Orthorhombic RhPt5 from first principles

This crystal was built from RhNi5 (Cmmm) by replacing Ni by Ru, then replacing Ru by Pt.

Our DFT code relaxed the cell in r2SCAN, with our DFT code's soft PAW datasets, plane waves to 500 eV, Gaussian smearing of 0.1 eV. A copy was also relaxed with the hybrid HSE06 (our DFT code), PBEsol (our DFT code) and the machine-learned potential PET-OMat-S.

Computing times, on virtual CPUs of a shared AMD EPYC server
Method | k-points | One run
r2SCAN (our DFT code) | 10×10×10 | 86 s on 1 CPU
PBEsol (our DFT code) | 10×10×10 | 55 s on 1 CPU
mBEEF (VASP) | 10×10×10 | not given
r2SCAN+SOC (our DFT code) | 10×10×10 | 1.9 min on 8 CPUs
HSE06 (our DFT code) | 8×8×8 | 41 s on 8 CPUs
HSEsol (our DFT code) | 8×8×8 | 45 s on 8 CPUs
PET-OMat-S | n/a | under 1 s on 1 CPU
One run is the wall time to compute the 6-atom cell from scratch, at fixed geometry with those k-points, plus any analysis of its bands, orbitals and charges, which differs between methods.

HSE06 tends to make a metal's bands too wide and its moments too large, so a GGA is often nearer to measurement. The density of states is a broadened average over interpolated bands, and can be 20% or more from the value at the Fermi level itself.

The crystal is orthorhombic (Cmmm). Its primitive cell in POSCAR format:
RhPt5
1.0
1.9568 -5.885 0
1.9568 5.885 0
0 0 3.9165
Pt Rh
5 1
Direct
0 0 0
0.6648 0.3352 0
0.3352 0.6648 0
0.8349 0.1651 0.5
0.1651 0.8349 0.5
0.5 0.5 0.5

Property | r2SCAN | HSE06 | PBEsol | PET-OMat-S
Formation energy (eV/atom) | −0.007 | 0.000 | −0.006 | −0.011
Volume per atom (Å³) | 15.03 | 14.86 | 14.78 | 15.36
Bulk modulus (GPa) | 273 | 278 | 289 | 234
Density of states at E_F (states/eV per atom) | 1.78 | 1.36 | 1.82 | n/a
Shear modulus (GPa) | 71 | 29 | 86 | 56
Debye temperature from elasticity (K) | 258 | 166 | 282 | 229
Highest phonon at Γ (cm⁻¹) | n/a | 202 | 206 | 189

It has no band gap in r2SCAN, and the states at the Fermi level are mainly Pt d and Rh d. It has none in HSE06 or HSEsol either.

The measured Young's modulus is 191.7 GPa (quoted by Zarinejad et al., 2023; on samples of about this composition whose sites are disordered), while r2SCAN gives 197 GPa.

At 0 K, PBEsol finds no imaginary vibration at the zone centre.